Relaxed structures: MgCdSTe

In MgCdSTe, one Te atom in 12 (site 1 of 3) was replaced by Se or Sb. All runs used one cell of 48 atoms, in which the atoms and the lattice relaxed.

MgCdSTe (P3m1), relaxed in r2SCAN:
{"group": "P3m1", "cell": {"a": 4.347, "c": 21.218}, "sites": [["Cd", "1c", "2/3", "1/3", 0.3251], ["Cd", "1c", "2/3", "1/3", 0.6959], ["Cd", "1c", "2/3", "1/3", 0.991], ["Mg", "1a", 0, 0, 0.1373], ["Mg", "1a", 0, 0, 0.508], ["Mg", "1a", 0, 0, 0.8429], ["S", "1a", 0, 0, 0.9583], ["S", "1c", "2/3", "1/3", 0.1113], ["S", "1c", "2/3", "1/3", 0.8158], ["Te", "1a", 0, 0, 0.2699], ["Te", "1a", 0, 0, 0.6403], ["Te", "1c", "2/3", "1/3", 0.4582]]}

Se substituting for Te (site 1 of 3) in MgCdSTe (P3m1), 1 in 12, relaxed in r2SCAN:
{"group": "P3m1", "cell": {"a": 8.667, "c": 21.154}, "sites": [["Cd", "1b", "1/3", "2/3", 0.3261], ["Cd", "1b", "1/3", "2/3", 0.6954], ["Cd", "1b", "1/3", "2/3", 0.991], ["Cd", "3d", 0.3208, 0.1604, 0.3213], ["Cd", "3d", 0.3308, 0.1654, 0.993], ["Cd", "3d", 0.3349, 0.1674, 0.6956], ["Mg", "1a", 0, 0, 0.1462], ["Mg", "1a", 0, 0, 0.5083], ["Mg", "1a", 0, 0, 0.8425], ["Mg", "3d", 0.0008, 0.5004, 0.1376], ["Mg", "3d", 0.5002, 0.0005, 0.8437], ["Mg", "3d", 0.5015, 0.0029, 0.5061], ["S", "1a", 0, 0, 0.9581], ["S", "1b", "1/3", "2/3", 0.1115], ["S", "1b", "1/3", "2/3", 0.8158], ["S", "3d", 0.3309, 0.1654, 0.1137], ["S", "3d", 0.3339, 0.1669, 0.8158], ["S", "3d", 0.5006, 0.0013, 0.9596], ["Se", "1a", 0, 0, 0.2703], ["Te", "1a", 0, 0, 0.6405], ["Te", "1b", "1/3", "2/3", 0.4587], ["Te", "3d", 0.0005, 0.5003, 0.27], ["Te", "3d", 0.3306, 0.1653, 0.4553], ["Te", "3d", 0.5, 0, 0.6389]]}

Se substituting for Te (site 1 of 3) in MgCdSTe (P3m1), 1 in 12, relaxed in PBEsol:
{"group": "P3m1", "cell": {"a": 8.618, "c": 20.954}, "sites": [["Cd", "1b", "1/3", "2/3", 0.3255], ["Cd", "1b", "1/3", "2/3", 0.696], ["Cd", "1b", "1/3", "2/3", 0.9909], ["Cd", "3d", 0.3214, 0.1607, 0.3205], ["Cd", "3d", 0.3304, 0.1652, 0.9929], ["Cd", "3d", 0.3353, 0.1677, 0.6962], ["Mg", "1a", 0, 0, 0.1457], ["Mg", "1a", 0, 0, 0.5088], ["Mg", "1a", 0, 0, 0.8419], ["Mg", "3d", 0.0006, 0.5003, 0.1363], ["Mg", "3d", 0.5002, 0.0004, 0.8435], ["Mg", "3d", 0.5017, 0.0034, 0.5061], ["S", "1a", 0, 0, 0.9586], ["S", "1b", "1/3", "2/3", 0.1115], ["S", "1b", "1/3", "2/3", 0.8163], ["S", "3d", 0.3306, 0.1653, 0.1136], ["S", "3d", 0.334, 0.167, 0.8163], ["S", "3d", 0.5007, 0.0013, 0.9605], ["Se", "1a", 0, 0, 0.2707], ["Te", "1a", 0, 0, 0.6419], ["Te", "1b", "1/3", "2/3", 0.458], ["Te", "3d", 0.0001, 0.5001, 0.6398], ["Te", "3d", 0.0007, 0.5004, 0.2697], ["Te", "3d", 0.3301, 0.1651, 0.4544]]}

Sb substituting for Te (site 1 of 3) in MgCdSTe (P3m1), 1 in 12, spin-polarized, relaxed in r2SCAN:
{"group": "P3m1", "cell": {"a": 8.654, "c": 21.368}, "sites": [["Cd", "1b", "1/3", "2/3", 0.3225], ["Cd", "1b", "1/3", "2/3", 0.6964], ["Cd", "1b", "1/3", "2/3", 0.9918], ["Cd", "3d", 0.32, 0.16, 0.328], ["Cd", "3d", 0.3334, 0.1667, 0.6963], ["Cd", "3d", 0.3348, 0.1674, 0.9905], ["Mg", "1a", 0, 0, 0.1345], ["Mg", "1a", 0, 0, 0.5093], ["Mg", "1a", 0, 0, 0.8432], ["Mg", "3d", 0.0003, 0.5002, 0.8427], ["Mg", "3d", 0.0032, 0.5016, 0.509], ["Mg", "3d", 0.5005, 0.001, 0.1378], ["S", "1a", 0, 0, 0.958], ["S", "1b", "1/3", "2/3", 0.1115], ["S", "1b", "1/3", "2/3", 0.8152], ["S", "3d", 0.001, 0.5005, 0.9573], ["S", "3d", 0.3333, 0.1667, 0.8153], ["S", "3d", 0.3356, 0.1678, 0.1098], ["Sb", "1a", 0, 0, 0.2656], ["Te", "1a", 0, 0, 0.6405], ["Te", "1b", "1/3", "2/3", 0.4557], ["Te", "3d", 0.0003, 0.5002, 0.6402], ["Te", "3d", 0.3344, 0.1672, 0.4597], ["Te", "3d", 0.503, 0.006, 0.2708]]}

Sb substituting for Te (site 1 of 3) in MgCdSTe (P3m1), 1 in 12, spin-polarized, relaxed in PBEsol:
{"group": "P3m1", "cell": {"a": 8.6, "c": 21.182}, "sites": [["Cd", "1b", "1/3", "2/3", 0.3206], ["Cd", "1b", "1/3", "2/3", 0.6971], ["Cd", "1b", "1/3", "2/3", 0.9919], ["Cd", "3d", 0.319, 0.1595, 0.3278], ["Cd", "3d", 0.3333, 0.1666, 0.6969], ["Cd", "3d", 0.3351, 0.1675, 0.9904], ["Mg", "1a", 0, 0, 0.1329], ["Mg", "1a", 0, 0, 0.5094], ["Mg", "1a", 0, 0, 0.8431], ["Mg", "3d", 0.0003, 0.5002, 0.8424], ["Mg", "3d", 0.0047, 0.5023, 0.5092], ["Mg", "3d", 0.5005, 0.001, 0.1371], ["S", "1a", 0, 0, 0.9589], ["S", "1b", "1/3", "2/3", 0.1116], ["S", "1b", "1/3", "2/3", 0.8156], ["S", "3d", 0.0011, 0.5006, 0.958], ["S", "3d", 0.3333, 0.1666, 0.8157], ["S", "3d", 0.3356, 0.1678, 0.1097], ["Sb", "1a", 0, 0, 0.2649], ["Te", "1a", 0, 0, 0.6414], ["Te", "1b", "1/3", "2/3", 0.4538], ["Te", "3d", 0.0003, 0.5002, 0.6412], ["Te", "3d", 0.3349, 0.1674, 0.459], ["Te", "3d", 0.5038, 0.0076, 0.2708]]}
